Relaxed structures: VIr

Films of VIr with (100) faces were cut to different thicknesses. Each has the bulk's composition, and bare surfaces. The in-plane lattice was held at the bulk's, and all atoms relaxed.

The (100) surface of VIr (Cmmm), 5.8 Å film, relaxed in r2SCAN:
8
Lattice="6.7277 0 0 0 2.8118 0 0 0 18.2274" pbc="T T F"
V 3.364 0 6.632
Ir 1.541 1.406 7.59
Ir 5.187 1.406 7.59
V 3.364 0 8.872
V 0 0 9.355
Ir 1.823 1.406 10.638
Ir 4.905 1.406 10.638
V 0 0 11.595

The (100) surface of VIr (Cmmm), 5.8 Å film, relaxed in PBEsol:
8
Lattice="6.6779 0 0 0 2.7802 0 0 0 18.2274" pbc="T T F"
V 3.339 0 6.615
Ir 1.512 1.39 7.591
Ir 5.166 1.39 7.591
V 3.339 0 8.873
V 0 0 9.355
Ir 1.827 1.39 10.636
Ir 4.851 1.39 10.636
V 0 0 11.612

The (100) surface of VIr (Cmmm), 5.8 Å film, relaxed in r2SCAN+SOC:
8
Lattice="6.7287 0 0 0 2.8098 0 0 0 18.2274" pbc="T T F"
V 3.364 0 6.63
Ir 1.533 1.405 7.592
Ir 5.196 1.405 7.592
V 3.364 0 8.871
V 0 0 9.357
Ir 1.831 1.405 10.636
Ir 4.898 1.405 10.636
V 0 0 11.598

The (100) surface of VIr (Cmmm), 8.6 Å film, relaxed in r2SCAN:
12
Lattice="6.7277 0 0 0 2.8118 0 0 0 21.1071" pbc="T T F"
V 3.364 0 6.595
Ir 1.518 1.406 7.647
Ir 5.209 1.406 7.647
V 3.364 0 8.817
V 0 0 9.348
Ir 1.903 1.406 10.554
Ir 4.824 1.406 10.554
V 0 0 11.759
V 3.364 0 12.29
Ir 1.518 1.406 13.46
Ir 5.209 1.406 13.46
V 3.364 0 14.512

The (100) surface of VIr (Cmmm), 8.6 Å film, relaxed in PBEsol:
12
Lattice="6.6779 0 0 0 2.7802 0 0 0 21.1071" pbc="T T F"
V 3.339 0 6.57
Ir 1.495 1.39 7.63
Ir 5.183 1.39 7.63
V 3.339 0 8.811
V 0 0 9.321
Ir 1.891 1.39 10.554
Ir 4.787 1.39 10.554
V 0 0 11.786
V 3.339 0 12.297
Ir 1.495 1.39 13.477
Ir 5.183 1.39 13.477
V 3.339 0 14.538

The (100) surface of VIr (Cmmm), 8.6 Å film, relaxed in r2SCAN+SOC:
12
Lattice="6.7287 0 0 0 2.8098 0 0 0 21.1071" pbc="T T F"
V 3.364 0 6.604
Ir 1.512 1.405 7.652
Ir 5.217 1.405 7.652
V 3.364 0 8.826
V 0 0 9.351
Ir 1.905 1.405 10.554
Ir 4.824 1.405 10.554
V 0 0 11.756
V 3.364 0 12.281
Ir 1.512 1.405 13.455
Ir 5.217 1.405 13.455
V 3.364 0 14.503

The (100) surface of VIr (Cmmm), 11.5 Å film, relaxed in r2SCAN:
16
Lattice="6.7277 0 0 0 2.8118 0 0 0 23.9869" pbc="T T F"
V 3.364 0 6.605
Ir 1.512 1.406 7.664
Ir 5.216 1.406 7.664
V 3.364 0 8.825
V 0 0 9.352
Ir 1.913 1.406 10.565
Ir 4.814 1.406 10.565
V 0 0 11.72
V 3.364 0 12.267
Ir 1.451 1.406 13.422
Ir 5.277 1.406 13.422
V 3.364 0 14.635
V 0 0 15.162
Ir 1.852 1.406 16.323
Ir 4.876 1.406 16.323
V 0 0 17.382

The (100) surface of VIr (Cmmm), 11.5 Å film, relaxed in PBEsol:
16
Lattice="6.6779 0 0 0 2.7802 0 0 0 23.9869" pbc="T T F"
V 3.339 0 6.57
Ir 1.49 1.39 7.641
Ir 5.188 1.39 7.641
V 3.339 0 8.807
V 0 0 9.324
Ir 1.905 1.39 10.557
Ir 4.773 1.39 10.557
V 0 0 11.729
V 3.339 0 12.257
Ir 1.434 1.39 13.43
Ir 5.244 1.39 13.43
V 3.339 0 14.662
V 0 0 15.18
Ir 1.849 1.39 16.346
Ir 4.829 1.39 16.346
V 0 0 17.417

The (100) surface of VIr (Cmmm), 11.5 Å film, relaxed in r2SCAN+SOC:
16
Lattice="6.7287 0 0 0 2.8098 0 0 0 23.9869" pbc="T T F"
V 3.364 0 6.615
Ir 1.509 1.405 7.671
Ir 5.22 1.405 7.671
V 3.364 0 8.835
V 0 0 9.355
Ir 1.913 1.405 10.566
Ir 4.816 1.405 10.566
V 0 0 11.722
V 3.364 0 12.265
Ir 1.452 1.405 13.421
Ir 5.277 1.405 13.421
V 3.364 0 14.632
V 0 0 15.152
Ir 1.856 1.405 16.316
Ir 4.873 1.405 16.316
V 0 0 17.372
